Relaxed structures: MgGeO3

In MgGeO3, a fraction x of the Ge atoms was replaced by Ti. Every composition used one cell of 10 atoms with 2 of these sites, and the atoms and the lattice relaxed.

Mg2TiGeO6 (R3), relaxed in PBEsol (VASP):
{"group": "R3", "cell": {"a": 5.051, "c": 13.501}, "sites": [["Ge", "3a", 0, 0, 0.5963], ["Mg", "3a", 0, 0, 0.1092], ["Mg", "3a", 0, 0, 0.8938], ["O", "9b", 0.0099, 0.6761, 0.6669], ["O", "9b", 0.0486, 0.3814, 0.1686], ["Ti", "3a", 0, 0, 0.3942]]}
